Crystal record: InB4As5 (Imm2)

This crystal was modelled from InGa4As5 (Imm2; itself made from GaAs by substitution) by replacing Ga by B.

Method
The geometry is from r2SCAN (our DFT code, 500 eV cutoff) under symmetry constraints. Single-point runs followed with the hybrid HSE06 (VASP) and the hybrid HISS+SOC (our DFT code). Values from PBEsol (our DFT code) follow a separate relaxation.

Computing times, on virtual CPUs of a shared AMD EPYC server
Method | k-points | One run
r2SCAN (our DFT code) | 8×8×8 | 2.7 min on 1 CPU
PBEsol (our DFT code) | 8×8×8 | 82 s on 1 CPU
r2SCAN+D3(BJ)-ATM (our DFT code) | 8×8×8 | 85 s on 1 CPU
HISS+SOC (our DFT code) | 5×5×5 | 3 min on 12 CPUs
HSE06 (VASP) | 5×5×5 | not given
One run is the wall time to compute the 10-atom cell from scratch, at fixed geometry with those k-points, plus any analysis of its bands, orbitals and charges, which differs between methods.

HISS is a doubly range-separated hybrid on PBE, with exact exchange only at middle range. The density of states is a broadened average over interpolated bands, and can be 20% or more from the value at the Fermi level itself.

Structure
The crystal is orthorhombic, Imm2 (No. 44), with a = 3.519 Å, b = 17.984 Å, c = 5.070 Å. Its sites are B 4d (0, 0.1094, 0.999), 4d (0, 0.2923, 0.007); As 4d (0, 0.3803, 0.272), 4d (0, 0.2001, 0.266), 2a (0, 0, 0.155); In 2b (0, 1/2, 0.006).

Stability
At 0 K, r2SCAN finds no imaginary vibration at the zone centre. In r2SCAN it is unstable against its elements.

Properties
Property | Method and value
Band gap (eV) | r2SCAN gives 0.06, HSE06 gives 0.43, PBEsol gives 0.00, HISS+SOC gives 0.66
Formation energy (eV/atom) | r2SCAN gives 0.038, PBEsol gives 0.113
Volume per atom (Å³) | r2SCAN gives 16.04, PBEsol gives 15.76
Density of states within 0.4 eV of E_F (states/eV per atom) | PBEsol gives 0.10

The r2SCAN gap is so narrow that the bands may be crossed or inverted.